Relaxed structures: SmAuGe

In SmAuGe, every Au atom was replaced by Cu, Pd, Ag or Pt. Each began in the structure of SmAuGe, and the atoms and the lattice relaxed within its symmetry.

SmPdGe (Cmcm), held on the lattice of SmAuGe, spin-polarized, relaxed in PBEsol:
{"group": "Cmcm", "cell": {"a": 4.436, "b": 7.688, "c": 7.697}, "sites": [["Ge", "4c", 0, 0.333, 0.75], ["Pd", "4c", 0, 0.3337, 0.25], ["Sm", "4a", 0, 0, 0]]}
